Relaxed structures: Ti3AlC

One point defect at a time was put into Ti3AlC: C vacancy; O interstitial. The perfect cell has 40 atoms. Its lattice was held, and the atoms relaxed.

A neutral C vacancy in Ti3AlC (Pm-3m), 40-atom cell, relaxed in r2SCAN (VASP):
{"group": "Pm-3m", "cell": {"a": 8.341}, "sites": [["Al", "8g", 0.2482, 0.2482, 0.2482], ["C", "1b", 0.5, 0.5, 0.5], ["C", "3c", 0, 0.5, 0.5], ["C", "3d", 0, 0, 0.5], ["Ti", "6e", 0, 0, 0.2433], ["Ti", "6f", 0.2487, 0.5, 0.5], ["Ti", "12h", 0, 0.2495, 0.5]]}

A neutral C vacancy in Ti3AlC (Pm-3m), 40-atom cell, relaxed in PBEsol (Quantum ESPRESSO):
{"group": "Pm-3m", "cell": {"a": 8.28}, "sites": [["Al", "8g", 0.2486, 0.2486, 0.2486], ["C", "1b", 0.5, 0.5, 0.5], ["C", "3c", 0, 0.5, 0.5], ["C", "3d", 0, 0, 0.5], ["Ti", "6e", 0, 0, 0.2443], ["Ti", "6f", 0.2488, 0.5, 0.5], ["Ti", "12h", 0, 0.2497, 0.5]]}

A neutral O interstitial in Ti3AlC (Pm-3m), 40-atom cell, relaxed in r2SCAN (VASP):
{"group": "P4mm", "cell": {"a": 8.341, "c": 8.341}, "sites": [["Al", "1a", 0, 0, 0.0012], ["Al", "1a", 0, 0, 0.5008], ["Al", "1b", 0.5, 0.5, 0.5266], ["Al", "1b", 0.5, 0.5, 0.9758], ["Al", "2c", 0, 0.5, 0.0049], ["Al", "2c", 0, 0.5, 0.5012], ["C", "4d", 0.2499, 0.2499, 0.7505], ["C", "4d", 0.2501, 0.2501, 0.2507], ["O", "1b", 0.5, 0.5, 0.1953], ["Ti", "4d", 0.2317, 0.2317, 0.9999], ["Ti", "4d", 0.2656, 0.2656, 0.5016], ["Ti", "4e", 0, 0.2492, 0.7367], ["Ti", "4e", 0, 0.2511, 0.2674], ["Ti", "4f", 0.2446, 0.5, 0.7689], ["Ti", "4f", 0.256, 0.5, 0.2338]]}

A neutral O interstitial in Ti3AlC (Pm-3m), 40-atom cell, relaxed in PBEsol (Quantum ESPRESSO):
{"group": "P4mm", "cell": {"a": 8.28, "c": 8.28}, "sites": [["Al", "1a", 0, 0, 0.0017], ["Al", "1a", 0, 0, 0.5007], ["Al", "1b", 0.5, 0.5, 0.5257], ["Al", "1b", 0.5, 0.5, 0.9749], ["Al", "2c", 0, 0.5, 0.0051], ["Al", "2c", 0, 0.5, 0.501], ["C", "4d", 0.25, 0.25, 0.7505], ["C", "4d", 0.25, 0.25, 0.2508], ["O", "1b", 0.5, 0.5, 0.1991], ["Ti", "4d", 0.233, 0.233, 0.9999], ["Ti", "4d", 0.264, 0.264, 0.5015], ["Ti", "4e", 0, 0.2489, 0.7382], ["Ti", "4e", 0, 0.251, 0.2657], ["Ti", "4f", 0.2441, 0.5, 0.7672], ["Ti", "4f", 0.2565, 0.5, 0.235]]}
